Computed properties of CsH3Zn2S2O10 (C2/m)

CsH3Zn2S2O10 was derived from KH3Cu2S2O10 (C2/m) by replacing K by Cs, then replacing Cu by Zn.

How was it computed?
The geometry is from PBEsol (VASP, 520 eV cutoff) under symmetry constraints. Single-point runs followed with the hybrid HSE06 (Quantum ESPRESSO). Values from the machine-learned potential SevenNet-0 follow a separate relaxation.

Computing times, on virtual CPUs of a shared Intel Xeon server
Method | k-points | One run
PBEsol (VASP) | 4×4×3 | not given
r2SCAN (VASP) | 4×4×3 | not given
HLE17 (VASP) | 4×4×3 | not given
r2SCANh (VASP) | 2×2×2 | not given
HSE06 (Quantum ESPRESSO) | 2×2×2 | 5.5 min on 16 CPUs
HSE06+BSE (VASP) | 5×5×3 | not given
SevenNet-0 | n/a | under 1 s on 1 CPU
One run is the wall time to compute the 18-atom cell from scratch, at fixed geometry with those k-points, plus any analysis of its bands, orbitals and charges, which differs between methods. The time of a method with +BSE in its name includes its semilocal bands and screening, but not the run whose gap it borrows.

The formation energy's elemental references include the S8 molecule.

Where are the atoms?
The crystal is monoclinic (C2/m). Its primitive cell in POSCAR format:
CsH3Zn2S2O10
1.0
4.3669 -3.1269 0.2976
4.3669 3.1269 0.2976
-3.1029 0 8.148
H O S Cs Zn
3 10 2 1 2
Direct
0 0 0.5
0.1522 0.1522 0.683
0.8478 0.8478 0.317
0.1409 0.1409 0.5682
0.8591 0.8591 0.4318
0.3554 0.3554 0.0954
0.6446 0.6446 0.9046
0.3273 0.3273 0.3656
0.6727 0.6727 0.6344
0.741 0.3482 0.3065
0.259 0.6518 0.6935
0.6518 0.259 0.6935
0.3482 0.741 0.3065
0.4435 0.4435 0.265
0.5565 0.5565 0.735
0 0 0
0 0.5 0.5
0.5 0 0.5

What does the calculation predict?
Band gap (eV): PBEsol gives 4.04, HSE06 gives 5.95
Formation energy (eV/atom): PBEsol gives −1.533, SevenNet-0 gives −1.466
Volume per atom (Å³): PBEsol gives 12.68, SevenNet-0 gives 13.63
Bulk modulus (GPa): PBEsol gives 26, SevenNet-0 gives 25

In PBEsol the gap is indirect; the valence edge is mainly O p. Excitons were added by the Bethe-Salpeter equation (HSE06+BSE, in VASP), on PBEsol bands moved rigidly to the gap of HSE06. In tests, such excitons' binding energies lay up to 35% above those of published calculations. The ions are held still. In a polar crystal their screening weakens the real binding, at times severalfold if it is well under 1 eV. The equation's k-mesh and limited bands can put its refractive index 5% off, or 10% near the absorption edge. HSE06's gap is often 1 to 3 eV too narrow in a wide-gap crystal, and about 1 eV in a thin film, which puts the excitons too low by as much, and an index up to 15% too high. In HSE06+BSE, the lowest direct exciton's binding energy is 1.06 eV and the mean refractive index at 589 nm is 1.68. The binding energy counts from the smallest direct gap, and that exciton is dark or weak.

What is known of its stability?
At 0 K, PBEsol finds a vibration that is very soft or unstable.